Relaxed structures: LiAg3O2

One point defect at a time was put into LiAg3O2: Li vacancy; Ag vacancy (4-fold site). The perfect cell has 24 atoms. Its lattice was held, and the atoms relaxed.

LiAg3O2 (Ibam), relaxed in PBEsol (VASP):
{"group": "Ibam", "cell": {"a": 5.92, "b": 9.801, "c": 5.638}, "sites": [["Ag", "4c", 0, 0, 0], ["Ag", "8e", 0.25, 0.25, 0.25], ["Li", "4b", 0, 0.5, 0.25], ["O", "8j", 0.1816, 0.4037, 0]]}

A neutral Li vacancy in LiAg3O2 (Ibam), 24-atom cell, relaxed in PBEsol (VASP):
{"group": "C2", "cell": {"a": 8.176, "b": 9.801, "c": 8.176, "beta": 92.8}, "sites": [["Ag", "4c", 0.112, 0.8943, 0.3745], ["Ag", "4c", 0.1235, 0.6251, 0.6249], ["Ag", "4c", 0.1255, 0.1261, 0.123], ["Ag", "4c", 0.1256, 0.3671, 0.3786], ["Ag", "4c", 0.128, 0.3666, 0.8693], ["Ag", "4c", 0.1283, 0.8729, 0.882], ["Li", "2a", 0, 0.6152, 0], ["Li", "4c", 0.245, 0.625, 0.2606], ["O", "4c", 0.0293, 0.5195, 0.2199], ["O", "4c", 0.0464, 0.033, 0.736], ["O", "4c", 0.2116, 0.7156, 0.0355], ["O", "4c", 0.2439, 0.2347, 0.5409]]}

A neutral Ag vacancy (4-fold site) in LiAg3O2 (Ibam), 24-atom cell, relaxed in PBEsol (VASP):
23
Lattice="2.9602 4.9004 -2.8192 -2.9602 4.9004 2.8192 5.9204 0 5.6384" pbc="T T T"
Ag 2.942 4.882 -2.72
O 0.87 6.019 0.002
Ag 1.48 2.45 1.41
Li 0.016 4.927 1.379
Li 5.903 4.874 1.382
Ag 1.48 7.351 1.41
Ag 2.978 4.919 2.72
O 4.041 0.961 2.821
O 1.118 3.981 2.765
O 4.831 5.866 2.765
O 2.09 8.683 2.817
O 7.009 3.935 2.873
O -1.118 5.82 2.873
Ag 1.493 2.506 4.218
Ag 4.44 2.45 4.229
Ag 1.517 7.327 4.221
Ag 4.44 7.351 4.229
Ag 7.364 7.374 4.236
Li -0.016 4.874 4.259
Li 5.938 4.927 4.256
O 4.84 3.939 5.637
Ag 2.96 4.9 5.638
Ag 4.427 7.295 7.059
